Relaxed structures: WSi2

A uniaxial stress strained WSi2 along [1-100]. Positive strain is tensile. The atoms and the rest of the lattice relaxed, so that the only stress is the imposed one.

WSi2 (P6222), -1.6% uniaxial strain along [1-100], relaxed in r2SCAN (VASP):
{"group": "C222", "cell": {"a": 4.587, "b": 7.809, "c": 6.645}, "sites": [["Si", "4h", 0, 0.1638, 0.5], ["Si", "8l", 0.2452, 0.0818, 0.1667], ["W", "2c", 0, 0.5, 0.5], ["W", "4k", 0.25, 0.25, 0.8333]]}

WSi2 (P6222), -1.6% uniaxial strain along [1-100], relaxed in PBEsol (GPAW):
{"group": "C222", "cell": {"a": 4.589, "b": 7.81, "c": 6.644}, "sites": [["Si", "4h", 0, 0.1641, 0.5], ["Si", "8l", 0.2457, 0.082, 0.1667], ["W", "2c", 0, 0.5, 0.5], ["W", "4k", 0.25, 0.25, 0.8332]]}

WSi2 (P6222), -0.8% uniaxial strain along [1-100], relaxed in r2SCAN (VASP):
{"group": "C222", "cell": {"a": 4.584, "b": 7.872, "c": 6.628}, "sites": [["Si", "4h", 0, 0.1637, 0.5], ["Si", "8l", 0.2452, 0.0818, 0.1667], ["W", "2c", 0, 0.5, 0.5], ["W", "4k", 0.25, 0.25, 0.8333]]}

WSi2 (P6222), -0.8% uniaxial strain along [1-100], relaxed in PBEsol (GPAW):
{"group": "C222", "cell": {"a": 4.586, "b": 7.874, "c": 6.627}, "sites": [["Si", "4h", 0, 0.164, 0.5], ["Si", "8l", 0.2457, 0.0819, 0.1667], ["W", "2c", 0, 0.5, 0.5], ["W", "4k", 0.25, 0.25, 0.8333]]}

WSi2 (P6222), +0.8% uniaxial strain along [1-100], relaxed in r2SCAN (VASP):
{"group": "C222", "cell": {"a": 4.579, "b": 7.999, "c": 6.595}, "sites": [["Si", "4h", 0, 0.1633, 0.5], ["Si", "8l", 0.2453, 0.0818, 0.1667], ["W", "2c", 0, 0.5, 0.5], ["W", "4k", 0.25, 0.25, 0.8333]]}

WSi2 (P6222), +0.8% uniaxial strain along [1-100], relaxed in PBEsol (GPAW):
{"group": "C222", "cell": {"a": 4.579, "b": 8.001, "c": 6.594}, "sites": [["Si", "4h", 0, 0.1636, 0.5], ["Si", "8l", 0.2458, 0.082, 0.1667], ["W", "2c", 0, 0.5, 0.5], ["W", "4k", 0.25, 0.25, 0.8333]]}

WSi2 (P6222), +1.6% uniaxial strain along [1-100], relaxed in r2SCAN (VASP):
{"group": "C222", "cell": {"a": 4.576, "b": 8.063, "c": 6.579}, "sites": [["Si", "4h", 0, 0.163, 0.5], ["Si", "8l", 0.2454, 0.0819, 0.1666], ["W", "2c", 0, 0.5, 0.5], ["W", "4k", 0.25, 0.25, 0.8332]]}

WSi2 (P6222), +1.6% uniaxial strain along [1-100], relaxed in PBEsol (GPAW):
{"group": "C222", "cell": {"a": 4.576, "b": 8.064, "c": 6.578}, "sites": [["Si", "4h", 0, 0.1634, 0.5], ["Si", "8l", 0.2458, 0.082, 0.1667], ["W", "2c", 0, 0.5, 0.5], ["W", "4k", 0.25, 0.25, 0.8333]]}

WSi2 (P6222), +1.6% uniaxial strain along [1-100], other dimensions held, relaxed in r2SCAN (VASP):
{"group": "C222", "cell": {"a": 4.582, "b": 8.063, "c": 6.611}, "sites": [["Si", "4h", 0, 0.1631, 0.5], ["Si", "8l", 0.2455, 0.0819, 0.1667], ["W", "2c", 0, 0.5, 0.5], ["W", "4k", 0.25, 0.25, 0.8333]]}

WSi2 (P6222), +1.6% uniaxial strain along [1-100], other dimensions held, relaxed in PBEsol (GPAW):
{"group": "C222", "cell": {"a": 4.582, "b": 8.064, "c": 6.61}, "sites": [["Si", "4h", 0, 0.1635, 0.5], ["Si", "8l", 0.2459, 0.0821, 0.1667], ["W", "2c", 0, 0.5, 0.5], ["W", "4k", 0.25, 0.25, 0.8333]]}
